Relaxed structures: Pd3Cu2

Superlattices of Pd3Cu2 and Pt3Cu2 were built with (11-20) interfaces. Each has n planes of Pd and then n of Pt, and n was varied. Indices refer to the conventional cell of the ordered crystal (R-3m). On the cubic axes of the simpler crystal in which Pd and Cu aren't told apart, (11-20) is of the type {110}. Each stands free: its atoms and lattice relaxed, so the two kinds of layer share one in-plane lattice. The two pure crystals are given unstrained, in the same structure.

Pd3Cu2 (R-3m), relaxed in r2SCAN+D3(BJ)-ATM:
{"group": "R-3m", "cell": {"a": 2.697, "c": 32.316}, "sites": [["Cu", "6c", 0, 0, 0.1966], ["Pd", "3a", 0, 0, 0], ["Pd", "6c", 0, 0, 0.4055]]}

Pd3Cu2 (R-3m), relaxed in HISS:
{"group": "R-3m", "cell": {"a": 2.714, "c": 32.614}, "sites": [["Cu", "6c", 0, 0, 0.1972], ["Pd", "3a", 0, 0, 0], ["Pd", "6c", 0, 0, 0.4053]]}

Pd3Pt3Cu4 (P2/m), 1 + 1 superlattice, relaxed in PBEsol:
{"group": "P2/m", "cell": {"a": 4.673, "b": 2.691, "c": 10.905, "beta": 98.59}, "sites": [["Cu", "2m", 0.1986, 0, 0.5891], ["Cu", "2n", 0.3034, 0.5, 0.4096], ["Pd", "1e", 0.5, 0.5, 0], ["Pd", "2n", 0.0982, 0.5, 0.7833], ["Pt", "1a", 0, 0, 0], ["Pt", "2m", 0.402, 0, 0.2149]]}

Pd3Pt3Cu4 (P2/m), 1 + 1 superlattice, relaxed in r2SCAN+D3(BJ)-ATM:
{"group": "P2/m", "cell": {"a": 4.692, "b": 2.702, "c": 10.943, "beta": 98.7}, "sites": [["Cu", "2m", 0.199, 0, 0.5885], ["Cu", "2n", 0.3032, 0.5, 0.4102], ["Pd", "1e", 0.5, 0.5, 0], ["Pd", "2n", 0.0994, 0.5, 0.782], ["Pt", "1a", 0, 0, 0], ["Pt", "2m", 0.4008, 0, 0.216]]}

Pd3Pt3Cu4 (P2/m), 1 + 1 superlattice, relaxed in HSE06:
{"group": "P2/m", "cell": {"a": 4.692, "b": 2.725, "c": 11.009, "beta": 98.43}, "sites": [["Cu", "2m", 0.2006, 0, 0.5907], ["Cu", "2n", 0.303, 0.5, 0.4073], ["Pd", "1e", 0.5, 0.5, 0], ["Pd", "2n", 0.1017, 0.5, 0.7838], ["Pt", "1a", 0, 0, 0], ["Pt", "2m", 0.3984, 0, 0.2126]]}

Pd3Pt3Cu4 (P2/m), 1 + 1 superlattice, relaxed in HISS:
{"group": "P2/m", "cell": {"a": 4.686, "b": 2.719, "c": 11.01, "beta": 98.7}, "sites": [["Cu", "2m", 0.2029, 0, 0.5907], ["Cu", "2n", 0.3028, 0.5, 0.4065], ["Pd", "1e", 0.5, 0.5, 0], ["Pd", "2n", 0.1058, 0.5, 0.7832], ["Pt", "1a", 0, 0, 0], ["Pt", "2m", 0.3937, 0, 0.2109]]}

Pd3Pt3Cu4 (P2/c), 2 + 2 superlattice, relaxed in PBEsol:
{"group": "P2/c", "cell": {"a": 10.916, "b": 5.387, "c": 4.662, "beta": 98.27}, "sites": [["Cu", "4g", 0.4103, 0.1251, 0.555], ["Cu", "4g", 0.4104, 0.3747, 0.0513], ["Pd", "2e", 0, 0.125, 0.75], ["Pd", "4g", 0.216, 0.1249, 0.1555], ["Pt", "2e", 0, 0.3759, 0.25], ["Pt", "4g", 0.216, 0.3759, 0.653]]}

Pd3Pt3Cu4 (P2/c), 2 + 2 superlattice, relaxed in r2SCAN+D3(BJ)-ATM:
{"group": "P2/c", "cell": {"a": 10.953, "b": 5.414, "c": 4.675, "beta": 98.22}, "sites": [["Cu", "4g", 0.4109, 0.125, 0.5553], ["Cu", "4g", 0.411, 0.3744, 0.051], ["Pd", "2e", 0, 0.125, 0.75], ["Pd", "4g", 0.2172, 0.1248, 0.1558], ["Pt", "2e", 0, 0.3764, 0.25], ["Pt", "4g", 0.2174, 0.3762, 0.6529]]}

Pd3Pt3Cu4 (P2/c), 2 + 2 superlattice, relaxed in HSE06:
{"group": "P2/c", "cell": {"a": 11.091, "b": 5.435, "c": 4.667, "beta": 97.88}, "sites": [["Cu", "4g", 0.4088, 0.1255, 0.5555], ["Cu", "4g", 0.4088, 0.3748, 0.0505], ["Pd", "2e", 0, 0.1258, 0.75], ["Pd", "4g", 0.2155, 0.1255, 0.1577], ["Pt", "2e", 0, 0.3773, 0.25], ["Pt", "4g", 0.2153, 0.3774, 0.6531]]}

Pd3Pt3Cu4 (P2/c), 2 + 2 superlattice, relaxed in HISS:
{"group": "P2/c", "cell": {"a": 11.083, "b": 5.446, "c": 4.636, "beta": 97.54}, "sites": [["Cu", "4g", 0.4086, 0.1256, 0.5558], ["Cu", "4g", 0.4086, 0.3747, 0.0508], ["Pd", "2e", 0, 0.1262, 0.75], ["Pd", "4g", 0.2154, 0.1258, 0.1595], ["Pt", "2e", 0, 0.378, 0.25], ["Pt", "4g", 0.2152, 0.3781, 0.6549]]}

Pt3Cu2 (R-3m), relaxed in r2SCAN+D3(BJ)-ATM:
{"group": "R-3m", "cell": {"a": 2.711, "c": 32.745}, "sites": [["Cu", "6c", 0, 0, 0.1961], ["Pt", "3a", 0, 0, 0], ["Pt", "6c", 0, 0, 0.4062]]}

Pt3Cu2 (R-3m), relaxed in HISS:
{"group": "R-3m", "cell": {"a": 2.693, "c": 33.321}, "sites": [["Cu", "6c", 0, 0, 0.1969], ["Pt", "3a", 0, 0, 0], ["Pt", "6c", 0, 0, 0.4054]]}
